Relaxed structures from a DFT study of B on W's site in WSe2 (P63/mmc)

They can include metastable forms and reference structures, such as a clean host or a free molecule. Learned potentials proposed many of the starting structures, and made any amorphous part.

A periodic cell (BSe36W17, charge -2, net moment 1 μB), relaxed in HSE06:
54
Lattice="9.9001 0 0 4.95 8.5737 0 0 0 13.1509" pbc="T T T"
Se 1.743 0.875 1.534
Se 9.876 3.94 1.527
Se 8.278 6.691 1.549
Se 5.076 0.953 1.568
Se 3.252 3.787 1.563
Se 6.581 3.783 1.595
Se 4.912 6.663 1.593
Se 11.608 6.785 1.573
Se 8.778 1.259 2.235
W 3.354 1.824 3.16
W 4.907 4.738 3.221
W 8.173 4.811 3.195
W 11.501 4.848 3.158
W 6.594 7.525 3.198
W 9.915 7.636 3.233
W 6.563 1.941 3.339
W 13.218 7.57 3.34
B 9.659 1.765 4.068
Se 1.526 0.941 4.719
Se 9.829 3.708 4.721
Se 3.208 3.763 4.792
Se 4.901 0.94 4.935
Se 6.56 3.866 4.902
Se 4.974 6.602 4.907
Se 11.511 6.635 4.929
Se 8.249 6.673 4.877
Se 8.167 0.901 5.123
Se 3.303 1.908 8.194
Se 6.603 1.913 8.193
Se 9.912 1.914 8.193
Se 4.953 4.764 8.193
Se 8.26 4.767 8.194
Se 11.553 4.764 8.195
Se 6.608 7.627 8.194
Se 9.906 7.626 8.196
Se 13.209 7.62 8.192
W 4.96 0.964 9.847
W 8.265 0.962 9.837
W 3.31 3.816 9.848
W 6.612 3.822 9.846
W 4.963 6.675 9.846
W 8.261 6.677 9.849
W 11.563 6.676 9.846
W 1.662 0.961 9.851
W 9.911 3.82 9.853
Se 3.307 1.907 11.506
Se 6.613 1.908 11.495
Se 9.903 1.907 11.503
Se 4.956 4.766 11.501
Se 8.255 4.767 11.503
Se 11.556 4.769 11.504
Se 6.605 7.625 11.503
Se 9.909 7.626 11.499
Se 13.209 7.63 11.495

A periodic cell (BSe36W17, charge +1), relaxed in HSE06:
54
Lattice="9.9001 0 0 4.95 8.5737 0 0 0 13.1509" pbc="T T T"
Se 1.724 0.929 1.536
Se 4.965 0.932 1.606
Se 3.38 3.868 1.6
Se 8.301 6.627 1.61
Se 11.505 6.621 1.645
Se 4.939 6.655 1.634
Se 6.694 3.79 1.73
Se 8.227 0.91 1.79
Se 9.901 3.637 1.834
B 10.989 2.31 2.928
W 3.361 1.962 3.236
W 6.619 7.577 3.227
W 6.509 1.841 3.334
W 11.616 4.739 3.327
W 4.987 4.755 3.312
W 13.14 7.524 3.314
W 9.868 7.632 3.309
W 8.279 4.859 3.418
Se 1.321 1.159 4.589
Se 8.197 0.898 4.895
Se 4.976 6.687 4.935
Se 4.863 0.951 4.988
Se 3.343 3.804 4.975
Se 6.633 3.794 4.987
Se 9.876 3.958 5.032
Se 11.511 6.643 4.989
Se 8.206 6.795 5.009
Se 3.287 1.904 8.211
Se 6.595 1.899 8.208
Se 9.891 1.902 8.21
Se 4.944 4.763 8.213
Se 8.242 4.765 8.21
Se 11.543 4.761 8.211
Se 6.589 7.627 8.215
Se 9.892 7.621 8.214
Se 13.192 7.623 8.209
W 1.644 0.96 9.866
W 4.948 0.959 9.86
W 8.246 0.956 9.861
W 3.297 3.814 9.861
W 6.6 3.811 9.858
W 9.897 3.813 9.858
W 4.946 6.676 9.862
W 8.245 6.673 9.862
W 11.549 6.672 9.86
Se 3.295 1.908 11.511
Se 6.594 1.903 11.513
Se 9.887 1.906 11.512
Se 4.946 4.761 11.508
Se 8.243 4.759 11.509
Se 11.541 4.76 11.511
Se 6.591 7.62 11.512
Se 9.894 7.62 11.508
Se 13.19 7.622 11.514

A periodic cell (BSe36W17, net moment 1 μB), relaxed in HSE06:
54
Lattice="9.9001 0 0 4.95 8.5737 0 0 0 13.1509" pbc="T T T"
Se 8.118 0.873 1.406
Se 4.866 0.928 1.608
Se 11.484 6.607 1.61
Se 3.232 3.772 1.745
Se 6.591 3.856 1.663
Se 4.984 6.634 1.664
Se 8.252 6.673 1.664
Se 1.521 0.948 1.821
Se 9.834 3.704 1.817
B 9.616 1.743 2.455
W 6.531 1.896 3.197
W 13.158 7.562 3.197
W 4.922 4.741 3.329
W 9.913 7.629 3.319
W 3.346 1.85 3.39
W 8.213 4.843 3.382
W 11.527 4.826 3.39
W 6.646 7.545 3.381
Se 8.754 1.242 4.318
Se 6.604 3.767 4.946
Se 4.914 6.686 4.947
Se 1.751 0.873 5.025
Se 5.062 0.946 4.985
Se 3.275 3.796 4.999
Se 9.88 3.941 5.027
Se 8.303 6.702 5.038
Se 11.601 6.769 4.985
Se 3.304 1.905 8.198
Se 6.611 1.904 8.205
Se 9.9 1.904 8.201
Se 4.955 4.765 8.2
Se 8.255 4.765 8.2
Se 11.553 4.765 8.198
Se 6.604 7.623 8.2
Se 9.906 7.624 8.204
Se 13.206 7.629 8.205
W 1.66 0.959 9.848
W 3.309 3.817 9.849
W 6.611 3.819 9.85
W 9.91 3.817 9.849
W 4.959 0.962 9.851
W 8.262 0.961 9.861
W 4.962 6.674 9.851
W 8.259 6.675 9.85
W 11.562 6.673 9.851
Se 3.301 1.907 11.501
Se 6.6 1.913 11.501
Se 9.91 1.909 11.504
Se 4.953 4.763 11.501
Se 8.255 4.765 11.501
Se 11.554 4.762 11.5
Se 6.606 7.624 11.501
Se 9.905 7.622 11.499
Se 13.206 7.615 11.5

A periodic cell (BSe36W17, net moment 1 μB), relaxed in DD-RSH-CAM:
54
Lattice="9.9001 0 0 4.95 8.5737 0 0 0 13.1509" pbc="T T T"
Se 8.152 0.89 1.411
Se 4.89 0.941 1.649
Se 6.545 3.855 1.64
Se 4.961 6.593 1.636
Se 11.507 6.623 1.649
Se 8.257 6.675 1.636
Se 1.546 0.913 1.791
Se 9.816 3.743 1.788
Se 3.19 3.75 1.786
B 9.676 1.775 2.413
W 6.585 1.955 3.22
W 13.239 7.577 3.219
W 4.91 4.736 3.344
W 8.153 4.839 3.349
W 6.613 7.493 3.349
W 9.902 7.624 3.33
W 3.326 1.817 3.422
W 11.485 4.826 3.423
Se 8.845 1.294 4.277
Se 1.74 0.844 5.007
Se 5.088 0.952 4.974
Se 3.257 3.788 5.026
Se 6.594 3.777 4.976
Se 9.853 3.945 5.01
Se 4.916 6.673 4.978
Se 11.616 6.788 4.973
Se 8.275 6.685 5.053
Se 3.303 1.902 8.192
Se 6.61 1.903 8.199
Se 9.9 1.904 8.197
Se 4.951 4.763 8.194
Se 8.255 4.763 8.196
Se 11.55 4.765 8.192
Se 6.603 7.624 8.197
Se 9.908 7.625 8.198
Se 13.205 7.629 8.199
W 1.658 0.958 9.85
W 4.958 0.961 9.85
W 3.305 3.814 9.846
W 6.608 3.818 9.848
W 9.909 3.816 9.85
W 4.96 6.673 9.849
W 8.259 6.675 9.848
W 11.561 6.672 9.849
W 8.261 0.96 9.86
Se 3.302 1.907 11.506
Se 6.599 1.912 11.504
Se 9.908 1.908 11.509
Se 4.949 4.761 11.502
Se 8.253 4.765 11.504
Se 11.554 4.762 11.505
Se 6.604 7.622 11.505
Se 9.905 7.622 11.503
Se 13.206 7.614 11.504

A periodic cell (BSe36W17, charge -1, net moment 2 μB), relaxed in DD-RSH-CAM:
54
Lattice="9.9001 0 0 4.95 8.5737 0 0 0 13.1509" pbc="T T T"
Se 1.761 0.898 1.531
Se 4.95 0.91 1.514
Se 8.145 0.905 1.532
Se 3.245 3.829 1.615
Se 6.651 3.851 1.611
Se 8.325 6.596 1.573
Se 11.496 6.595 1.574
Se 4.961 6.681 1.553
Se 9.904 3.216 2.256
W 3.395 1.889 3.198
W 6.497 1.904 3.187
W 4.942 4.774 3.225
W 6.655 7.608 3.166
W 13.146 7.591 3.171
W 9.909 7.623 3.252
W 8.226 4.846 3.356
W 11.57 4.829 3.356
B 9.906 2.227 4.081
Se 8.316 1.07 4.727
Se 1.585 1.062 4.751
Se 4.963 6.731 4.819
Se 4.963 0.95 4.928
Se 3.332 3.802 4.898
Se 6.569 3.807 4.894
Se 8.224 6.775 4.952
Se 11.585 6.761 4.955
Se 9.888 3.973 5.136
Se 3.298 1.896 8.197
Se 6.6 1.896 8.198
Se 9.898 1.893 8.197
Se 4.949 4.758 8.198
Se 8.242 4.759 8.2
Se 11.556 4.759 8.199
Se 6.596 7.618 8.2
Se 9.899 7.617 8.201
Se 13.201 7.618 8.199
W 9.904 3.807 9.845
W 1.654 0.951 9.857
W 4.954 0.953 9.856
W 8.254 0.951 9.858
W 3.305 3.806 9.854
W 6.603 3.807 9.854
W 4.954 6.668 9.855
W 8.251 6.667 9.854
W 11.557 6.667 9.855
Se 3.298 1.899 11.512
Se 6.601 1.899 11.514
Se 9.899 1.902 11.512
Se 4.949 4.755 11.51
Se 8.253 4.752 11.506
Se 11.545 4.752 11.506
Se 6.6 7.615 11.514
Se 9.9 7.612 11.508
Se 13.199 7.615 11.514

A periodic cell (BSe36W17, charge -2, net moment 1 μB), relaxed in DD-RSH-CAM:
54
Lattice="9.9001 0 0 4.95 8.5737 0 0 0 13.1509" pbc="T T T"
Se 1.741 0.876 1.529
Se 9.875 3.939 1.522
Se 8.279 6.692 1.544
Se 5.076 0.953 1.563
Se 3.252 3.787 1.558
Se 6.582 3.782 1.592
Se 4.912 6.664 1.589
Se 11.608 6.785 1.569
Se 8.781 1.261 2.235
W 3.354 1.824 3.16
W 4.906 4.737 3.221
W 8.175 4.812 3.195
W 11.5 4.846 3.158
W 6.596 7.527 3.197
W 9.915 7.636 3.233
W 6.563 1.94 3.339
W 13.217 7.57 3.34
B 9.66 1.766 4.07
Se 1.527 0.941 4.723
Se 9.83 3.709 4.725
Se 3.208 3.763 4.796
Se 4.901 0.939 4.94
Se 6.561 3.866 4.904
Se 4.974 6.603 4.91
Se 11.51 6.635 4.933
Se 8.25 6.673 4.881
Se 8.167 0.901 5.127
Se 3.303 1.908 8.189
Se 6.603 1.913 8.19
Se 9.912 1.914 8.189
Se 4.952 4.764 8.189
Se 8.26 4.767 8.19
Se 11.553 4.764 8.191
Se 6.608 7.626 8.19
Se 9.906 7.626 8.192
Se 13.209 7.62 8.188
W 4.96 0.964 9.847
W 8.265 0.962 9.837
W 3.31 3.816 9.848
W 6.612 3.822 9.846
W 4.963 6.675 9.846
W 8.261 6.677 9.849
W 11.563 6.676 9.846
W 1.662 0.961 9.851
W 9.911 3.82 9.853
Se 3.306 1.906 11.511
Se 6.613 1.908 11.499
Se 9.903 1.906 11.507
Se 4.955 4.766 11.506
Se 8.255 4.766 11.507
Se 11.556 4.768 11.509
Se 6.605 7.625 11.507
Se 9.909 7.626 11.503
Se 13.209 7.63 11.499

A periodic cell (BSe36W17, charge +1, net moment 2 μB), relaxed in DD-RSH-CAM:
54
Lattice="9.9001 0 0 4.95 8.5737 0 0 0 13.1509" pbc="T T T"
Se 1.724 0.928 1.532
Se 4.967 0.934 1.603
Se 3.379 3.868 1.596
Se 8.302 6.626 1.607
Se 11.506 6.621 1.641
Se 4.939 6.656 1.629
Se 6.692 3.792 1.723
Se 8.227 0.909 1.781
Se 9.899 3.636 1.831
B 10.987 2.308 2.927
W 3.36 1.964 3.236
W 6.619 7.577 3.227
W 6.515 1.846 3.335
W 11.616 4.738 3.327
W 4.986 4.755 3.312
W 13.142 7.527 3.315
W 9.87 7.632 3.31
W 8.275 4.854 3.418
Se 1.318 1.16 4.591
Se 8.198 0.898 4.905
Se 4.977 6.688 4.94
Se 4.864 0.953 4.992
Se 3.343 3.804 4.98
Se 6.631 3.795 4.995
Se 9.877 3.957 5.038
Se 11.513 6.644 4.993
Se 8.208 6.793 5.013
Se 3.287 1.904 8.207
Se 6.595 1.898 8.204
Se 9.89 1.902 8.206
Se 4.943 4.763 8.209
Se 8.241 4.764 8.206
Se 11.543 4.761 8.207
Se 6.588 7.627 8.211
Se 9.891 7.621 8.21
Se 13.191 7.623 8.205
W 1.644 0.961 9.866
W 4.949 0.959 9.859
W 8.245 0.955 9.861
W 3.297 3.814 9.86
W 6.601 3.811 9.858
W 9.898 3.813 9.857
W 4.946 6.676 9.862
W 8.245 6.673 9.861
W 11.55 6.672 9.86
Se 3.295 1.907 11.515
Se 6.594 1.902 11.517
Se 9.887 1.906 11.516
Se 4.946 4.76 11.512
Se 8.243 4.758 11.513
Se 11.54 4.76 11.515
Se 6.59 7.62 11.516
Se 9.893 7.62 11.512
Se 13.189 7.622 11.518

A periodic cell (BSe36W17, net moment 1 μB), relaxed in DD-RSH-CAM:
54
Lattice="9.9001 0 0 4.95 8.5737 0 0 0 13.1509" pbc="T T T"
Se 8.119 0.874 1.402
Se 4.867 0.928 1.605
Se 11.485 6.608 1.606
Se 3.232 3.772 1.741
Se 6.591 3.857 1.658
Se 4.984 6.633 1.659
Se 8.252 6.673 1.661
Se 1.523 0.947 1.818
Se 9.834 3.706 1.814
B 9.617 1.743 2.453
W 6.533 1.898 3.197
W 13.16 7.562 3.198
W 4.922 4.741 3.329
W 9.913 7.629 3.32
W 3.345 1.851 3.39
W 8.211 4.842 3.383
W 11.527 4.825 3.391
W 6.644 7.545 3.382
Se 8.757 1.243 4.319
Se 1.749 0.873 5.031
Se 5.063 0.947 4.99
Se 3.275 3.796 5.004
Se 6.603 3.767 4.952
Se 9.879 3.94 5.032
Se 4.913 6.685 4.952
Se 8.303 6.702 5.043
Se 11.601 6.77 4.989
Se 3.304 1.905 8.194
Se 6.61 1.904 8.201
Se 9.9 1.904 8.197
Se 4.955 4.765 8.195
Se 8.255 4.764 8.195
Se 11.552 4.764 8.194
Se 6.604 7.623 8.195
Se 9.906 7.624 8.2
Se 13.206 7.629 8.201
W 1.66 0.959 9.848
W 3.309 3.817 9.849
W 6.611 3.82 9.849
W 9.91 3.817 9.848
W 8.259 6.675 9.849
W 11.562 6.673 9.85
W 4.959 0.962 9.851
W 8.262 0.961 9.86
W 4.962 6.674 9.85
Se 3.301 1.907 11.505
Se 6.599 1.913 11.504
Se 9.909 1.909 11.508
Se 4.953 4.763 11.504
Se 8.255 4.764 11.504
Se 11.554 4.761 11.504
Se 6.606 7.623 11.505
Se 9.904 7.622 11.502
Se 13.206 7.614 11.504

A periodic cell (BSe36W17, charge -1, net moment 2 μB), relaxed in HSE06:
54
Lattice="9.9001 0 0 4.95 8.5737 0 0 0 13.1509" pbc="T T T"
Se 8.138 0.887 1.431
Se 4.874 0.936 1.635
Se 11.489 6.615 1.637
Se 6.568 3.86 1.66
Se 4.976 6.624 1.665
Se 8.246 6.673 1.655
Se 1.519 0.941 1.848
Se 9.821 3.705 1.842
Se 3.223 3.772 1.766
B 9.632 1.752 2.498
W 6.549 1.928 3.214
W 13.187 7.568 3.213
W 4.922 4.748 3.342
W 9.89 7.62 3.327
W 3.34 1.85 3.41
W 8.172 4.843 3.373
W 11.514 4.826 3.41
W 6.639 7.519 3.381
Se 8.763 1.252 4.33
Se 1.749 0.864 5.038
Se 5.061 0.945 4.984
Se 3.271 3.8 5.012
Se 6.593 3.77 4.967
Se 9.871 3.937 5.034
Se 4.909 6.685 4.966
Se 11.593 6.773 4.982
Se 8.293 6.688 5.053
Se 3.303 1.906 8.218
Se 6.608 1.905 8.226
Se 9.899 1.905 8.22
Se 4.952 4.765 8.221
Se 8.253 4.764 8.22
Se 11.552 4.766 8.217
Se 6.602 7.623 8.22
Se 9.905 7.625 8.225
Se 13.204 7.629 8.226
W 1.658 0.959 9.87
W 4.957 0.961 9.875
W 8.261 0.961 9.883
W 3.306 3.816 9.873
W 6.608 3.819 9.874
W 9.908 3.817 9.871
W 4.96 6.673 9.874
W 8.257 6.674 9.873
W 11.559 6.672 9.874
Se 3.299 1.907 11.527
Se 6.599 1.912 11.526
Se 9.909 1.909 11.528
Se 4.95 4.763 11.526
Se 8.255 4.765 11.526
Se 11.551 4.762 11.526
Se 6.604 7.625 11.525
Se 9.903 7.622 11.524
Se 13.205 7.616 11.526

A periodic cell (BSe36W17, charge -1, net moment 2 μB), relaxed in DD-RSH-CAM:
54
Lattice="9.9001 0 0 4.95 8.5737 0 0 0 13.1509" pbc="T T T"
Se 8.138 0.886 1.427
Se 4.873 0.936 1.633
Se 11.49 6.616 1.635
Se 6.571 3.859 1.659
Se 4.976 6.622 1.661
Se 8.246 6.674 1.654
Se 1.52 0.941 1.845
Se 9.823 3.71 1.837
Se 3.224 3.773 1.762
B 9.633 1.755 2.493
W 6.549 1.926 3.215
W 13.19 7.568 3.213
W 4.922 4.747 3.343
W 9.89 7.621 3.328
W 3.337 1.851 3.41
W 8.177 4.844 3.374
W 11.516 4.824 3.409
W 6.632 7.519 3.38
Se 8.768 1.254 4.33
Se 1.744 0.866 5.041
Se 5.06 0.945 4.987
Se 3.272 3.8 5.016
Se 6.595 3.77 4.969
Se 9.87 3.936 5.039
Se 4.908 6.683 4.971
Se 11.594 6.772 4.984
Se 8.291 6.691 5.055
Se 3.303 1.906 8.215
Se 6.608 1.905 8.223
Se 9.898 1.905 8.217
Se 4.952 4.765 8.218
Se 8.253 4.764 8.217
Se 11.552 4.766 8.214
Se 6.601 7.623 8.217
Se 9.905 7.625 8.222
Se 13.204 7.629 8.223
W 1.658 0.959 9.87
W 4.956 0.961 9.875
W 8.26 0.96 9.883
W 3.305 3.816 9.873
W 6.608 3.819 9.874
W 9.908 3.817 9.871
W 4.96 6.673 9.874
W 8.257 6.674 9.872
W 11.559 6.672 9.874
Se 3.299 1.906 11.53
Se 6.598 1.912 11.529
Se 9.909 1.909 11.531
Se 4.95 4.763 11.529
Se 8.255 4.765 11.529
Se 11.551 4.762 11.529
Se 6.604 7.625 11.528
Se 9.903 7.621 11.527
Se 13.204 7.616 11.529

A periodic cell (BSe36W17, charge +1), relaxed in HSE06:
54
Lattice="9.9001 0 0 4.95 8.5737 0 0 0 13.1509" pbc="T T T"
Se 8.13 0.877 1.411
Se 6.562 3.85 1.643
Se 4.966 6.608 1.64
Se 8.259 6.677 1.608
Se 4.869 0.936 1.656
Se 11.492 6.606 1.658
Se 1.538 0.912 1.816
Se 9.812 3.74 1.814
Se 3.209 3.76 1.809
B 9.651 1.762 2.418
W 6.569 1.95 3.202
W 13.228 7.566 3.2
W 4.945 4.756 3.342
W 9.883 7.615 3.322
W 3.33 1.823 3.431
W 11.495 4.823 3.432
W 8.142 4.894 3.362
W 6.651 7.458 3.359
Se 8.794 1.263 4.292
Se 1.754 0.837 4.996
Se 5.086 0.945 4.955
Se 3.28 3.799 5.01
Se 6.617 3.76 4.962
Se 9.85 3.966 5.002
Se 4.913 6.7 4.963
Se 11.61 6.788 4.952
Se 8.288 6.696 5.08
Se 3.303 1.902 8.206
Se 6.61 1.903 8.213
Se 9.9 1.904 8.213
Se 4.952 4.763 8.207
Se 8.257 4.763 8.212
Se 11.549 4.765 8.207
Se 6.603 7.626 8.213
Se 9.907 7.624 8.215
Se 13.204 7.628 8.215
W 4.959 0.962 9.849
W 3.306 3.815 9.844
W 6.609 3.818 9.846
W 4.96 6.673 9.848
W 8.259 6.675 9.849
W 1.659 0.96 9.851
W 8.262 0.96 9.859
W 9.91 3.816 9.85
W 11.561 6.672 9.85
Se 3.302 1.909 11.49
Se 6.599 1.913 11.489
Se 9.908 1.908 11.495
Se 4.95 4.761 11.486
Se 8.253 4.764 11.488
Se 11.556 4.761 11.49
Se 6.604 7.622 11.489
Se 9.905 7.623 11.487
Se 13.206 7.613 11.489

A periodic cell (BSe36W17, atomic moments summing to 0.9 μB), relaxed in HSE06:
54
Lattice="9.9001 0 0 4.95 8.5737 0 0 0 13.1509" pbc="T T T"
Se 8.152 0.889 1.421
Se 4.96 6.592 1.649
Se 4.892 0.941 1.663
Se 6.544 3.855 1.652
Se 11.508 6.624 1.664
Se 8.257 6.675 1.65
Se 1.544 0.912 1.802
Se 3.189 3.749 1.8
Se 9.816 3.742 1.799
B 9.675 1.775 2.418
W 6.587 1.956 3.22
W 13.241 7.578 3.219
W 4.91 4.736 3.344
W 8.152 4.839 3.349
W 6.612 7.492 3.349
W 9.904 7.625 3.33
W 3.328 1.814 3.423
W 11.484 4.829 3.424
Se 8.841 1.292 4.272
Se 1.743 0.843 4.992
Se 5.089 0.952 4.96
Se 3.255 3.786 5.012
Se 6.592 3.778 4.964
Se 9.853 3.95 4.996
Se 4.915 6.672 4.965
Se 8.274 6.685 5.038
Se 11.617 6.79 4.96
Se 3.303 1.902 8.204
Se 6.611 1.904 8.211
Se 9.9 1.904 8.21
Se 4.952 4.763 8.207
Se 8.256 4.763 8.209
Se 11.55 4.766 8.205
Se 6.602 7.624 8.21
Se 9.907 7.624 8.211
Se 13.205 7.628 8.213
W 1.658 0.958 9.849
W 4.958 0.96 9.849
W 3.305 3.814 9.845
W 6.608 3.817 9.848
W 9.908 3.816 9.85
W 4.959 6.673 9.849
W 8.258 6.674 9.849
W 11.56 6.672 9.85
W 8.261 0.959 9.86
Se 3.302 1.907 11.491
Se 6.599 1.912 11.49
Se 9.909 1.909 11.496
Se 4.948 4.761 11.488
Se 8.253 4.765 11.491
Se 11.554 4.762 11.492
Se 6.605 7.622 11.492
Se 9.904 7.622 11.489
Se 13.206 7.614 11.491

A periodic cell (BSe36W17, charge -1, atomic moments summing to 1.8 μB), relaxed in HSE06:
54
Lattice="9.9001 0 0 4.95 8.5737 0 0 0 13.1509" pbc="T T T"
Se 1.764 0.896 1.544
Se 4.949 0.909 1.528
Se 8.14 0.902 1.545
Se 3.245 3.829 1.629
Se 6.65 3.852 1.624
Se 8.326 6.596 1.585
Se 11.496 6.593 1.587
Se 4.962 6.682 1.566
Se 9.903 3.22 2.261
W 3.396 1.89 3.198
W 6.496 1.905 3.186
W 4.943 4.776 3.225
W 6.658 7.608 3.166
W 13.146 7.591 3.171
W 9.91 7.622 3.251
W 8.227 4.846 3.355
W 11.57 4.828 3.356
B 9.904 2.228 4.077
Se 1.585 1.064 4.739
Se 8.316 1.071 4.716
Se 4.964 6.732 4.806
Se 4.963 0.949 4.914
Se 3.332 3.802 4.885
Se 6.568 3.808 4.88
Se 8.225 6.774 4.937
Se 11.584 6.759 4.941
Se 9.888 3.973 5.125
Se 3.298 1.896 8.21
Se 6.601 1.896 8.211
Se 9.899 1.894 8.211
Se 4.949 4.757 8.211
Se 8.242 4.759 8.214
Se 11.555 4.759 8.213
Se 6.596 7.618 8.213
Se 9.899 7.617 8.215
Se 13.201 7.618 8.213
W 9.904 3.807 9.847
W 1.654 0.951 9.858
W 4.954 0.953 9.856
W 8.254 0.951 9.859
W 3.304 3.806 9.854
W 6.602 3.806 9.855
W 4.953 6.667 9.856
W 8.251 6.667 9.855
W 11.557 6.667 9.855
Se 3.299 1.899 11.5
Se 6.6 1.898 11.501
Se 9.899 1.903 11.5
Se 4.949 4.755 11.497
Se 8.253 4.752 11.494
Se 11.546 4.752 11.494
Se 6.6 7.615 11.5
Se 9.9 7.613 11.495
Se 13.199 7.615 11.501

A periodic cell (BSe36W17, charge -3), relaxed in HSE06:
54
Lattice="9.9001 0 0 4.95 8.5737 0 0 0 13.1509" pbc="T T T"
Se 1.742 0.889 1.522
Se 9.889 3.928 1.522
Se 5.052 0.954 1.579
Se 3.277 3.8 1.583
Se 6.588 3.783 1.613
Se 4.914 6.673 1.614
Se 8.293 6.698 1.565
Se 11.597 6.763 1.586
Se 8.723 1.228 2.218
W 3.358 1.864 3.179
W 4.927 4.752 3.233
W 8.204 4.818 3.185
W 11.536 4.83 3.177
W 6.616 7.546 3.187
W 9.913 7.635 3.244
W 6.536 1.925 3.351
W 13.188 7.557 3.352
B 9.625 1.746 4.028
Se 1.516 0.967 4.685
Se 9.848 3.687 4.691
Se 3.247 3.784 4.825
Se 4.889 0.941 4.945
Se 6.589 3.872 4.891
Se 4.992 6.626 4.897
Se 11.506 6.626 4.936
Se 8.25 6.672 4.869
Se 8.152 0.894 5.113
Se 3.3 1.906 8.214
Se 6.601 1.911 8.214
Se 9.911 1.913 8.216
Se 4.951 4.762 8.211
Se 8.258 4.767 8.217
Se 11.55 4.761 8.216
Se 6.605 7.626 8.215
Se 9.902 7.625 8.218
Se 13.207 7.619 8.212
W 1.66 0.958 9.868
W 4.955 0.963 9.862
W 8.263 0.96 9.852
W 3.307 3.814 9.861
W 6.608 3.82 9.86
W 9.909 3.818 9.871
W 4.961 6.671 9.86
W 8.254 6.676 9.865
W 11.561 6.671 9.86
Se 3.305 1.906 11.518
Se 6.611 1.907 11.503
Se 9.902 1.904 11.514
Se 4.956 4.764 11.512
Se 8.252 4.766 11.514
Se 11.553 4.768 11.515
Se 6.602 7.625 11.516
Se 9.907 7.625 11.507
Se 13.207 7.627 11.502

A periodic cell (BSe36W17, charge -2, atomic moments summing to 0.8 μB), relaxed in HSE06:
54
Lattice="9.9001 0 0 4.95 8.5737 0 0 0 13.1509" pbc="T T T"
Se 1.745 0.873 1.541
Se 9.875 3.942 1.534
Se 5.077 0.954 1.579
Se 3.251 3.786 1.571
Se 6.58 3.784 1.604
Se 4.911 6.663 1.601
Se 8.278 6.691 1.559
Se 11.609 6.784 1.583
Se 8.778 1.26 2.239
W 3.353 1.824 3.16
W 4.906 4.738 3.221
W 8.174 4.81 3.196
W 11.5 4.846 3.158
W 6.594 7.527 3.198
W 9.916 7.636 3.232
W 6.566 1.943 3.339
W 13.22 7.572 3.339
B 9.66 1.766 4.066
Se 1.526 0.941 4.713
Se 9.829 3.708 4.716
Se 3.208 3.763 4.783
Se 4.903 0.94 4.924
Se 6.559 3.868 4.894
Se 4.974 6.603 4.898
Se 11.512 6.635 4.918
Se 8.25 6.673 4.868
Se 8.167 0.901 5.116
Se 3.303 1.908 8.201
Se 6.603 1.913 8.201
Se 9.913 1.913 8.203
Se 4.952 4.764 8.201
Se 8.26 4.767 8.203
Se 11.553 4.765 8.205
Se 6.608 7.627 8.204
Se 9.906 7.625 8.206
Se 13.209 7.62 8.202
W 4.959 0.963 9.847
W 8.265 0.962 9.837
W 3.309 3.816 9.847
W 6.612 3.821 9.845
W 4.963 6.674 9.846
W 8.26 6.676 9.849
W 11.563 6.676 9.847
W 1.663 0.961 9.851
W 9.91 3.82 9.853
Se 3.307 1.906 11.498
Se 6.612 1.908 11.486
Se 9.903 1.907 11.494
Se 4.955 4.765 11.492
Se 8.255 4.766 11.495
Se 11.556 4.768 11.496
Se 6.605 7.625 11.495
Se 9.909 7.626 11.491
Se 13.209 7.63 11.486

A periodic cell (BSe36W17, charge -1), relaxed in HSE06:
54
Lattice="9.9001 0 0 4.95 8.5737 0 0 0 13.1509" pbc="T T T"
Se 1.783 0.902 1.567
Se 4.957 0.939 1.568
Se 8.135 0.91 1.579
Se 3.276 3.846 1.591
Se 6.616 3.868 1.59
Se 8.34 6.549 1.586
Se 11.479 6.546 1.582
Se 4.967 6.734 1.565
Se 9.902 3.15 2.288
W 6.726 7.629 3.143
W 13.081 7.611 3.146
W 3.385 1.966 3.216
W 6.508 1.986 3.216
W 4.936 4.812 3.219
W 9.909 7.586 3.24
W 8.186 4.761 3.341
W 11.606 4.761 3.34
B 9.907 2.165 4.102
Se 8.283 1.065 4.742
Se 1.622 1.053 4.759
Se 4.965 6.813 4.756
Se 4.961 0.948 4.887
Se 3.362 3.841 4.914
Se 6.526 3.856 4.916
Se 8.238 6.727 4.916
Se 11.57 6.721 4.919
Se 9.886 3.929 5.114
Se 3.299 1.897 8.21
Se 6.599 1.898 8.21
Se 9.899 1.894 8.21
Se 4.949 4.762 8.213
Se 8.244 4.761 8.213
Se 11.554 4.759 8.212
Se 6.597 7.617 8.214
Se 9.9 7.617 8.214
Se 13.2 7.618 8.213
W 9.903 3.807 9.846
W 1.654 0.952 9.857
W 4.954 0.953 9.856
W 8.253 0.952 9.857
W 3.304 3.807 9.854
W 6.603 3.808 9.854
W 4.953 6.671 9.858
W 8.253 6.667 9.856
W 11.556 6.667 9.856
Se 3.299 1.899 11.499
Se 6.6 1.9 11.5
Se 9.899 1.903 11.498
Se 4.949 4.758 11.497
Se 8.253 4.752 11.494
Se 11.545 4.752 11.494
Se 6.602 7.617 11.5
Se 9.901 7.614 11.498
Se 13.195 7.618 11.502
